Relaxed structures: SrGeP2O8

One point defect at a time was put into SrGeP2O8: P vacancy; P interstitial; H interstitial. The perfect cell has 48 atoms. Its lattice was held, and the atoms relaxed.

A neutral P vacancy in SrGeP2O8 (C2/c), 48-atom cell, spin-polarized, relaxed in HSE06:
47
Lattice="8.2067 -2.5323 -0.0437 4.7831 2.5323 7.1271 -3.4236 -5.0646 7.1708" pbc="T T T"
O 2.889 -1.223 1.28
P 1.472 -1.221 1.813
O 1.177 0.107 2.56
O 5.973 -3.757 2.785
O 1.319 -2.39 2.823
Ge 10.486 -1.257 3.548
O 3.32 -0.112 4.332
O 3.538 -2.621 4.486
O 8.201 -0.451 4.921
O 1.284 -3.867 4.963
O 9.266 -1.389 4.965
Sr 5.676 -4.092 5.312
P 3.232 -1.325 5.291
P -0.167 -3.836 5.417
Sr 5.559 1.025 5.398
O 1.816 -1.41 5.813
O 7.853 -0.144 6.243
O 4.335 -6.226 6.272
O 7.671 -2.805 6.305
O 4.324 -1.155 6.317
O -0.318 -2.807 6.552
Ge 0.684 -1.32 7.227
O 1.648 -4.932 7.797
O 5.274 -3.919 7.863
O 9.969 -2.443 7.911
O 5.177 1.154 7.893
O 10.014 0.103 7.98
O 1.832 -2.469 8.26
O 7.746 -3.764 8.61
Sr 3.945 -6.082 8.718
P 9.736 -1.191 8.799
P 1.476 -3.849 8.902
Sr 3.921 -0.969 8.91
P 6.277 -3.761 8.978
O 8.273 -1.166 9.213
O 0.026 -3.8 9.337
O 5.989 -2.423 9.717
O 6.038 -4.947 9.95
O 2.49 -4.172 9.982
Ge 7.17 -1.254 10.653
O 8.252 -2.65 11.343
O 3.604 -1.017 11.462
O 8.311 -5.169 11.595
P 8.057 -3.828 12.33
O 6.626 -3.839 12.797
O 4.278 -2.688 13.161
Ge 5.43 -3.815 14.169

A neutral P vacancy in SrGeP2O8 (C2/c), 48-atom cell, spin-polarized, relaxed in PBEsol:
47
Lattice="8.132 -2.5422 -0.0453 4.7379 2.5422 7.1039 -3.3941 -5.0844 7.1492" pbc="T T T"
O 5.211 -2.405 0.879
O 2.87 -1.227 1.333
P 1.427 -1.233 1.835
O 1.118 0.105 2.599
O 5.935 -3.823 2.773
O 1.256 -2.41 2.843
Ge 10.428 -1.277 3.481
O 3.337 -0.098 4.296
O 3.561 -2.632 4.442
O 1.29 -3.901 4.998
O 9.209 -1.357 5.049
O 8.165 -0.47 4.954
Sr 5.683 -4.066 5.319
P 3.231 -1.336 5.263
P -0.188 -3.869 5.411
Sr 5.456 1.079 5.395
O 1.802 -1.436 5.747
O 7.559 -2.852 6.142
O 7.744 -0.168 6.238
O 4.326 -6.304 6.262
O 4.33 -1.142 6.294
O -0.373 -2.853 6.561
Ge 8.712 -3.783 7.078
O 1.701 -4.928 7.748
O 9.884 -2.417 7.809
O 5.193 -3.969 7.855
O 5.093 1.172 7.87
O 1.832 -2.435 8.201
Sr 3.915 -6.071 8.675
O 7.701 -3.801 8.651
P 1.497 -3.811 8.847
P 9.649 -1.203 8.76
Sr 3.843 -0.977 8.879
P 6.212 -3.783 8.966
O 8.163 -1.177 9.141
O 0.013 -3.827 9.229
O 5.889 -2.439 9.708
O 5.944 -4.982 9.961
O 2.49 -4.142 9.961
Ge 7.101 -1.266 10.628
O 8.21 -2.659 11.31
O 3.541 -1.067 11.41
O 8.249 -5.201 11.529
P 7.995 -3.85 12.287
O 6.543 -3.881 12.736
O 4.209 -2.735 13.136
Ge 5.396 -3.793 14.169

A neutral P vacancy in SrGeP2O8 (C2/c), 48-atom cell, spin-polarized, relaxed in r2SCAN:
47
Lattice="8.1276 -2.5374 -0.017 4.7602 2.5374 7.1368 -3.3673 -5.0748 7.1537" pbc="T T T"
O 2.877 -1.224 1.341
P 1.445 -1.233 1.846
O 1.145 0.087 2.618
O 5.939 -3.783 2.782
O 1.281 -2.416 2.84
Ge 10.4 -1.272 3.568
O 3.334 -0.095 4.333
O 3.554 -2.617 4.443
O 1.299 -3.874 4.997
O 8.12 -0.435 4.982
O 9.184 -1.379 5.052
Sr 5.659 -4.052 5.33
P 3.251 -1.333 5.275
P -0.165 -3.843 5.428
Sr 5.509 1.079 5.412
O 1.836 -1.43 5.788
O 7.637 -2.813 6.239
O 4.332 -6.276 6.272
O 4.354 -1.175 6.297
O 7.757 -0.137 6.311
O -0.337 -2.801 6.553
Ge 8.801 -3.822 7.169
O 1.694 -4.938 7.787
O 5.228 -3.926 7.894
O 9.917 -2.437 7.889
O 5.137 1.172 7.919
O 9.961 0.108 7.998
O 1.846 -2.461 8.222
Sr 3.936 -6.116 8.723
O 7.712 -3.782 8.656
P 9.68 -1.201 8.803
P 1.505 -3.833 8.879
Sr 3.905 -1.015 8.906
P 6.237 -3.778 9.009
O 8.207 -1.186 9.201
O 0.042 -3.814 9.293
O 5.942 -2.45 9.77
O 5.984 -4.978 9.977
O 2.515 -4.138 9.974
Ge 7.135 -1.264 10.67
O 8.236 -2.648 11.362
O 3.586 -1.052 11.468
O 8.266 -5.177 11.58
P 8.026 -3.838 12.337
O 6.587 -3.85 12.793
O 4.263 -2.687 13.206
Ge 5.428 -3.806 14.201

A neutral P vacancy in SrGeP2O8 (C2/c), 48-atom cell, spin-polarized, relaxed in r2SCAN+D3(BJ):
47
Lattice="8.0567 -2.5355 -0.0001 4.7335 2.5355 7.1109 -3.3232 -5.0709 7.1109" pbc="T T T"
O 2.866 -1.228 1.364
P 1.428 -1.238 1.85
O 1.125 0.075 2.629
O 5.909 -3.76 2.778
O 1.259 -2.426 2.835
Ge 10.312 -1.272 3.575
O 3.336 -0.085 4.315
O 3.546 -2.607 4.409
O 1.304 -3.866 4.996
O 8.037 -0.441 4.979
O 9.112 -1.377 5.059
P 3.244 -1.329 5.246
Sr 5.622 -4.032 5.315
P -0.164 -3.835 5.408
Sr 5.474 1.091 5.391
O 1.821 -1.419 5.74
O 4.314 -6.282 6.252
O 7.575 -2.782 6.256
O 4.341 -1.184 6.274
O 7.679 -0.13 6.305
O -0.347 -2.778 6.517
Ge 8.742 -3.817 7.154
O 1.715 -4.944 7.744
O 5.185 -3.905 7.867
O 9.872 -2.445 7.87
O 5.102 1.173 7.89
O 9.905 0.098 7.95
O 1.859 -2.467 8.162
O 7.667 -3.783 8.647
Sr 3.915 -6.134 8.699
P 1.519 -3.835 8.827
P 9.628 -1.201 8.769
Sr 3.9 -1.042 8.863
P 6.19 -3.778 8.987
O 0.053 -3.815 9.228
O 8.152 -1.192 9.155
O 5.9 -2.459 9.762
O 5.93 -4.988 9.937
O 2.525 -4.128 9.926
Ge 7.098 -1.264 10.634
O 8.212 -2.636 11.322
O 3.566 -1.061 11.415
O 8.23 -5.165 11.515
P 7.991 -3.834 12.282
O 6.545 -3.844 12.715
O 4.237 -2.673 13.174
Ge 5.408 -3.805 14.138

A neutral P interstitial in SrGeP2O8 (C2/c), 48-atom cell, spin-polarized, relaxed in HSE06:
49
Lattice="8.2067 -2.5323 -0.0437 4.7831 2.5323 7.1271 -3.4236 -5.0646 7.1708" pbc="T T T"
O 3.004 -1.357 1.455
Sr 7.251 -1.291 1.832
P 1.552 -1.35 1.892
O 5.883 -3.193 2.714
O 1.255 -0.033 2.661
O 1.326 -2.55 2.856
Ge 2.442 -3.856 3.633
O 3.437 -0.049 4.297
O 3.516 -2.551 4.412
O 6.976 -1.455 4.406
O 9.468 -1.274 4.912
O 1.372 -3.769 5.148
Sr 5.767 -3.58 5.207
P 3.277 -1.268 5.225
P 8.05 -1.272 5.443
Sr 5.47 1.003 5.421
P -0.056 -3.75 5.647
O 1.906 -1.236 5.847
O 4.436 -1.209 6.196
O 7.717 0.071 6.151
O -0.317 -2.429 6.407
O 4.124 -6.507 6.485
O -0.394 -4.965 6.54
O 7.917 -2.42 6.474
Ge 8.867 1.249 7.074
Ge 0.799 -1.217 7.322
O 9.86 -0.156 7.64
O 5.403 -3.608 7.842
O 5.305 1.034 7.928
O 1.807 -5.114 7.956
O 1.895 -2.584 8.101
O 10.129 -2.524 8.122
Sr 4.22 -1.291 8.593
O 7.843 -3.814 8.68
P 9.729 -1.171 8.798
P 1.572 -3.892 8.895
P 6.358 -3.776 8.992
O 0.094 -3.831 9.251
O 8.288 -1.319 9.265
O 6.016 -5.09 9.751
O 2.552 -4.08 10.015
O 6.098 -2.587 9.969
O 3.061 -0.407 10.534
Ge 7.139 -6.328 10.618
O 8.226 -5.067 11.486
P 3.089 -1.579 11.512
O 8.349 -2.554 11.628
P 7.99 -3.848 12.435
O 6.499 -3.767 12.736

A neutral P interstitial in SrGeP2O8 (C2/c), 48-atom cell, spin-polarized, relaxed in PBEsol:
49
Lattice="8.132 -2.5422 -0.0453 4.7379 2.5422 7.1039 -3.3941 -5.0844 7.1492" pbc="T T T"
O 2.999 -1.357 1.494
Sr 7.165 -1.291 1.83
P 1.526 -1.356 1.903
O 5.843 -3.2 2.72
O 1.2 -0.025 2.662
O 1.283 -2.555 2.887
Ge 2.424 -3.874 3.633
O 3.441 -0.052 4.251
O 3.531 -2.57 4.391
O 6.9 -1.46 4.369
O 9.409 -1.283 4.94
O 1.393 -3.792 5.193
Sr 5.733 -3.607 5.194
P 3.264 -1.272 5.198
P 7.964 -1.283 5.429
Sr 5.408 1.038 5.422
P -0.074 -3.774 5.625
O 1.864 -1.245 5.783
O 4.42 -1.196 6.186
O 7.613 0.062 6.152
O -0.354 -2.45 6.407
O 4.118 -6.557 6.472
O -0.451 -5.011 6.507
O 7.8 -2.446 6.46
Ge 8.782 1.255 7.045
Ge 0.791 -1.225 7.3
O 9.812 -0.142 7.6
O 5.327 -3.611 7.808
O 1.818 -5.115 7.892
O 5.235 1.021 7.902
O 1.92 -2.574 8.083
O 10.07 -2.524 8.067
Sr 4.194 -1.288 8.569
O 7.783 -3.828 8.696
P 9.65 -1.172 8.761
P 1.568 -3.902 8.859
P 6.279 -3.787 8.972
O 0.066 -3.841 9.17
O 8.188 -1.325 9.196
O 5.915 -5.11 9.732
O 2.536 -4.114 10
O 6.002 -2.591 9.961
O 3.002 -0.384 10.48
Ge 7.068 -6.354 10.578
O 8.191 -5.094 11.424
P 3.03 -1.588 11.442
O 8.318 -2.563 11.588
P 7.937 -3.871 12.388
O 6.428 -3.79 12.655

A neutral P interstitial in SrGeP2O8 (C2/c), 48-atom cell, spin-polarized, relaxed in r2SCAN:
49
Lattice="8.1276 -2.5374 -0.017 4.7602 2.5374 7.1368 -3.3673 -5.0748 7.1537" pbc="T T T"
O 2.99 -1.352 1.489
Sr 7.188 -1.282 1.844
P 1.531 -1.348 1.918
O 5.819 -3.176 2.73
O 1.228 -0.032 2.692
O 1.299 -2.55 2.885
Ge 2.427 -3.862 3.639
O 3.441 -0.053 4.286
O 3.516 -2.558 4.402
O 6.93 -1.46 4.42
O 9.419 -1.284 4.981
O 1.398 -3.784 5.188
Sr 5.732 -3.6 5.228
P 3.276 -1.273 5.218
Sr 5.434 1.044 5.444
P 7.985 -1.285 5.478
P -0.048 -3.768 5.654
O 1.895 -1.244 5.829
O 4.433 -1.214 6.196
O 7.642 0.052 6.201
O -0.316 -2.458 6.439
O 4.134 -6.524 6.465
O -0.413 -5.005 6.519
O 7.834 -2.443 6.506
Ge 8.801 1.246 7.091
Ge 0.814 -1.223 7.325
O 9.815 -0.151 7.646
O 1.825 -5.107 7.905
O 5.353 -3.634 7.875
O 5.262 1.046 7.956
O 1.929 -2.578 8.106
O 10.075 -2.522 8.138
Sr 4.214 -1.291 8.593
O 7.801 -3.822 8.73
P 9.665 -1.164 8.81
P 1.592 -3.905 8.876
P 6.309 -3.788 9.031
O 0.105 -3.842 9.213
O 8.211 -1.316 9.249
O 5.967 -5.099 9.801
O 2.562 -4.125 10.002
O 6.044 -2.59 10.002
Ge 7.106 -6.346 10.638
O 3.09 -0.332 10.551
O 8.213 -5.08 11.475
P 3.118 -1.566 11.464
O 8.33 -2.562 11.617
P 7.969 -3.858 12.425
O 6.473 -3.784 12.717

A neutral P interstitial in SrGeP2O8 (C2/c), 48-atom cell, spin-polarized, relaxed in r2SCAN+D3(BJ):
49
Lattice="8.0567 -2.5355 -0.0001 4.7335 2.5355 7.1109 -3.3232 -5.0709 7.1109" pbc="T T T"
O 2.975 -1.345 1.508
Sr 7.13 -1.278 1.844
P 1.512 -1.343 1.925
O 5.787 -3.179 2.73
O 1.207 -0.029 2.699
O 1.278 -2.546 2.889
Ge 2.412 -3.858 3.625
O 3.436 -0.054 4.258
O 3.509 -2.557 4.372
O 6.872 -1.448 4.412
O 9.358 -1.284 5
O 1.407 -3.784 5.186
Sr 5.694 -3.611 5.219
P 3.265 -1.274 5.187
Sr 5.401 1.045 5.432
P 7.918 -1.286 5.478
P -0.045 -3.769 5.632
O 1.876 -1.246 5.78
O 4.413 -1.216 6.172
O 7.577 0.044 6.213
O 4.128 -6.509 6.434
O -0.318 -2.463 6.421
O -0.417 -5.01 6.489
O 7.758 -2.451 6.495
Ge 8.74 1.247 7.075
Ge 0.821 -1.222 7.288
O 9.772 -0.137 7.624
O 1.838 -5.092 7.847
O 5.307 -3.643 7.853
O 5.223 1.054 7.933
O 1.945 -2.569 8.061
O 10.019 -2.514 8.096
Sr 4.201 -1.289 8.555
O 7.754 -3.818 8.72
P 1.606 -3.897 8.823
P 9.612 -1.162 8.777
P 6.26 -3.787 9.011
O 0.117 -3.835 9.149
O 8.153 -1.312 9.2
O 5.921 -5.093 9.787
O 2.571 -4.123 9.951
O 5.994 -2.584 9.974
O 3.062 -0.339 10.501
Ge 7.067 -6.341 10.603
O 8.184 -5.079 11.426
P 3.113 -1.578 11.402
O 8.295 -2.56 11.559
P 7.937 -3.853 12.368
O 6.439 -3.783 12.65

A neutral H interstitial in SrGeP2O8 (C2/c), 48-atom cell, spin-polarized, relaxed in HSE06:
49
Lattice="8.2067 -2.5323 -0.0437 4.7831 2.5323 7.1271 -3.4236 -5.0646 7.1708" pbc="T T T"
O 5.326 -2.386 0.865
O 3.054 -1.257 1.461
P 1.584 -1.227 1.881
O 1.285 0.149 2.546
O 6.14 -3.852 2.669
O 1.333 -2.307 2.958
Ge 2.374 -3.727 3.793
O 6.985 -1.22 4.319
O 3.468 -0.057 4.26
O 3.658 -2.536 4.535
O 9.491 -1.294 4.907
Sr 5.772 -3.875 5.214
O 1.25 -3.83 5.207
P 3.306 -1.214 5.274
P 8.051 -1.27 5.378
Sr 5.578 1.149 5.403
P -0.225 -3.791 5.54
O 1.837 -1.32 5.672
O 7.814 -2.574 6.199
O -0.526 -5.116 6.294
O 7.85 -0.066 6.337
O 4.302 -1.017 6.38
O 4.265 -6.673 6.514
O -0.41 -2.588 6.505
Ge 0.696 -6.286 7.131
Ge 0.742 -1.266 7.116
O 5.376 -4.112 7.693
O 10.102 -2.408 7.728
O 1.771 -4.914 7.861
O 5.37 1.082 7.91
O 1.865 -2.397 8.094
O 7.771 -3.58 8.549
P 9.935 -1.206 8.676
Sr 3.958 -6.073 8.922
P 6.238 -3.773 8.876
P 1.568 -3.733 8.853
H 8.094 -2.245 8.889
Sr 4.006 -0.958 8.938
O 8.437 -1.296 9.09
O 0.099 -3.692 9.232
O 5.801 -2.485 9.545
O 6.115 -4.929 9.902
O 2.578 -3.881 9.952
Ge 7.187 -6.282 10.632
O 8.316 -5.107 11.519
O 3.575 -1.095 11.546
O 8.485 -2.618 11.743
P 8.108 -3.904 12.493
O 6.611 -3.833 12.826

A neutral H interstitial in SrGeP2O8 (C2/c), 48-atom cell, spin-polarized, relaxed in PBEsol:
49
Lattice="8.132 -2.5422 -0.0453 4.7379 2.5422 7.1039 -3.3941 -5.0844 7.1492" pbc="T T T"
O 5.337 -2.376 0.904
O 3.012 -1.239 1.498
P 1.508 -1.166 1.847
O 1.24 0.225 2.532
O 6.058 -3.938 2.704
O 1.185 -2.257 2.904
Ge 2.327 -3.724 3.708
O 3.489 -0.127 4.189
O 6.933 -1.115 4.281
O 3.723 -2.599 4.585
O 9.437 -1.35 4.959
O 1.261 -3.894 5.207
Sr 5.61 -4.144 5.278
P 3.322 -1.255 5.261
Sr 5.613 1.018 5.321
P 7.968 -1.297 5.37
P -0.226 -3.852 5.526
O 1.82 -1.361 5.597
O 7.663 -2.655 6.11
O -0.555 -5.192 6.269
O 4.275 -6.305 6.42
O 4.278 -0.978 6.4
O 7.77 -0.136 6.404
O -0.434 -2.651 6.519
Ge 0.686 -6.332 7.139
Ge 0.734 -1.281 7.052
O 10.015 -2.399 7.655
O 1.767 -4.925 7.826
O 5.282 -4.078 7.775
O 5.266 1.225 7.807
O 1.892 -2.389 8.048
O 7.724 -3.576 8.536
P 9.84 -1.218 8.656
P 1.58 -3.729 8.818
H 8.004 -2.289 8.812
Sr 3.934 -6.032 8.89
P 6.197 -3.758 8.934
Sr 3.95 -0.935 8.907
O 8.315 -1.279 9.002
O 0.108 -3.65 9.218
O 5.799 -2.431 9.601
O 2.617 -3.88 9.909
O 6.093 -4.893 9.991
Ge -0.98 -3.788 10.694
O 8.28 -2.729 11.385
O 3.522 -1.138 11.499
O 8.313 -5.234 11.644
P 8.014 -3.881 12.393
O 6.519 -3.879 12.766

A neutral H interstitial in SrGeP2O8 (C2/c), 48-atom cell, spin-polarized, relaxed in r2SCAN:
49
Lattice="8.1276 -2.5374 -0.017 4.7602 2.5374 7.1368 -3.3673 -5.0748 7.1537" pbc="T T T"
O 3.035 -1.272 1.488
P 1.56 -1.243 1.904
O 1.266 0.125 2.596
O 6.086 -3.825 2.682
O 1.301 -2.339 2.969
Ge 2.365 -3.742 3.8
O 6.929 -1.271 4.344
O 3.487 -0.031 4.273
O 3.647 -2.521 4.489
O 3.725 -5.132 4.633
O 9.44 -1.284 4.974
O 1.272 -3.817 5.244
Sr 5.753 -3.807 5.228
P 3.31 -1.212 5.264
P 7.988 -1.265 5.417
Sr 5.54 1.195 5.42
P -0.214 -3.782 5.549
O 1.833 -1.304 5.651
O -0.516 -5.097 6.326
O 7.754 -2.544 6.285
O 7.756 -0.029 6.334
O 4.311 -1.054 6.376
O 4.261 -6.719 6.496
O -0.413 -2.562 6.496
Ge 0.711 -6.292 7.118
Ge 0.763 -1.269 7.121
O 5.327 -4.126 7.712
O 10.059 -2.434 7.766
O 1.814 -4.946 7.855
O 5.316 1.095 7.938
O 10.043 0.125 7.965
O 1.897 -2.422 8.065
O 7.73 -3.611 8.604
P 9.865 -1.21 8.687
P 1.597 -3.755 8.837
Sr 3.944 -6.141 8.924
P 6.184 -3.799 8.908
H 8.025 -2.268 8.902
Sr 3.982 -0.982 8.953
O 8.357 -1.299 9.073
O 0.118 -3.719 9.191
O 5.75 -2.515 9.59
O 6.051 -4.968 9.924
O 2.601 -3.888 9.948
Ge 7.157 -6.294 10.647
O 8.295 -5.08 11.473
O 3.569 -1.104 11.552
P 8.089 -3.901 12.483
O 6.584 -3.823 12.8

A neutral H interstitial in SrGeP2O8 (C2/c), 48-atom cell, spin-polarized, relaxed in r2SCAN+D3(BJ):
49
Lattice="8.0567 -2.5355 -0.0001 4.7335 2.5355 7.1109 -3.3232 -5.0709 7.1109" pbc="T T T"
O 3.015 -1.277 1.502
P 1.537 -1.245 1.906
O 1.251 0.113 2.615
O 6.04 -3.815 2.682
O 1.268 -2.351 2.955
Ge 2.351 -3.742 3.781
O 6.875 -1.282 4.336
O 3.493 -0.018 4.261
O 3.636 -2.509 4.443
O 3.719 -5.118 4.599
O 9.382 -1.278 4.994
O 1.277 -3.807 5.238
Sr 5.713 -3.781 5.219
P 3.307 -1.212 5.235
P 7.924 -1.26 5.416
Sr 5.509 1.212 5.399
P -0.211 -3.776 5.53
O 1.826 -1.297 5.609
O -0.509 -5.083 6.319
O 7.69 -2.529 6.296
O 7.683 -0.016 6.316
O 4.305 -1.075 6.352
O 4.254 -6.705 6.458
O -0.417 -2.548 6.463
Ge 0.72 -6.287 7.083
Ge 0.771 -1.269 7.086
O 5.273 -4.103 7.699
O 10.002 -2.445 7.747
O 1.837 -4.955 7.818
O 9.982 0.114 7.92
O 5.269 1.112 7.91
O 1.91 -2.43 8.007
O 7.68 -3.616 8.595
P 9.801 -1.212 8.654
P 1.615 -3.757 8.788
Sr 3.929 -6.16 8.886
P 6.134 -3.8 8.896
H 7.964 -2.273 8.866
Sr 3.959 -1.001 8.922
O 8.288 -1.297 9.019
O 0.132 -3.724 9.128
O 5.71 -2.525 9.599
O 6 -4.981 9.893
O 2.615 -3.877 9.902
Ge 7.122 -6.292 10.613
O 8.263 -5.062 11.407
O 3.548 -1.117 11.504
P 8.057 -3.888 12.42
O 6.551 -3.811 12.729
